Relaxed structures: NbCo2Al

One point defect at a time was put into NbCo2Al: Nb-on-Co antisite; Nb vacancy; Al-on-Nb antisite. The perfect cell has 32 atoms. Its lattice was held, and the atoms relaxed.

A neutral Nb-on-Co antisite in NbCo2Al (Fm-3m), 32-atom cell, spin-polarized, relaxed in PBEsol:
{"group": "F-43m", "cell": {"a": 11.79}, "sites": [["Al", "16e", 0.1243, 0.1243, 0.3757], ["Al", "16e", 0.1284, 0.1284, 0.8716], ["Co", "4b", 0, 0, 0.5], ["Co", "4c", 0.25, 0.25, 0.25], ["Co", "4d", 0.25, 0.25, 0.75], ["Co", "24f", 0, 0, 0.2518], ["Co", "24g", 0.0021, 0.25, 0.75], ["Nb", "4a", 0, 0, 0], ["Nb", "16e", 0.1244, 0.1244, 0.6244], ["Nb", "16e", 0.1278, 0.1278, 0.1278]]}

A neutral Nb-on-Co antisite in NbCo2Al (Fm-3m), 32-atom cell, spin-polarized, relaxed in r2SCAN:
{"group": "F-43m", "cell": {"a": 11.87}, "sites": [["Al", "16e", 0.1242, 0.1242, 0.3758], ["Al", "16e", 0.1288, 0.1288, 0.8712], ["Co", "4b", 0, 0, 0.5], ["Co", "4c", 0.25, 0.25, 0.25], ["Co", "4d", 0.25, 0.25, 0.75], ["Co", "24f", 0, 0, 0.2514], ["Co", "24g", 0.0015, 0.25, 0.75], ["Nb", "4a", 0, 0, 0], ["Nb", "16e", 0.1243, 0.1243, 0.6243], ["Nb", "16e", 0.128, 0.128, 0.128]]}

A neutral Nb vacancy in NbCo2Al (Fm-3m), 32-atom cell, spin-polarized, relaxed in PBEsol:
{"group": "Fm-3m", "cell": {"a": 11.79}, "sites": [["Al", "8c", 0.25, 0.25, 0.25], ["Al", "24e", 0, 0, 0.2438], ["Co", "32f", 0.1243, 0.1243, 0.3757], ["Co", "32f", 0.1275, 0.1275, 0.1275], ["Nb", "4b", 0, 0, 0.5], ["Nb", "24d", 0, 0.25, 0.25]]}

A neutral Nb vacancy in NbCo2Al (Fm-3m), 32-atom cell, spin-polarized, relaxed in r2SCAN:
{"group": "Fm-3m", "cell": {"a": 11.87}, "sites": [["Al", "8c", 0.25, 0.25, 0.25], ["Al", "24e", 0, 0, 0.2436], ["Co", "32f", 0.1245, 0.1245, 0.3755], ["Co", "32f", 0.1276, 0.1276, 0.1276], ["Nb", "4b", 0, 0, 0.5], ["Nb", "24d", 0, 0.25, 0.25]]}

A neutral Al-on-Nb antisite in NbCo2Al (Fm-3m), 32-atom cell, spin-polarized, relaxed in PBEsol:
{"group": "Fm-3m", "cell": {"a": 11.79}, "sites": [["Al", "4a", 0, 0, 0], ["Al", "8c", 0.25, 0.25, 0.25], ["Al", "24e", 0, 0, 0.2484], ["Co", "32f", 0.1247, 0.1247, 0.1247], ["Co", "32f", 0.1247, 0.1247, 0.3753], ["Nb", "4b", 0, 0, 0.5], ["Nb", "24d", 0, 0.25, 0.25]]}

A neutral Al-on-Nb antisite in NbCo2Al (Fm-3m), 32-atom cell, spin-polarized, relaxed in r2SCAN:
{"group": "Fm-3m", "cell": {"a": 11.87}, "sites": [["Al", "4a", 0, 0, 0], ["Al", "8c", 0.25, 0.25, 0.25], ["Al", "24e", 0, 0, 0.2479], ["Co", "32f", 0.1248, 0.1248, 0.1248], ["Co", "32f", 0.1248, 0.1248, 0.3752], ["Nb", "4b", 0, 0, 0.5], ["Nb", "24d", 0, 0.25, 0.25]]}
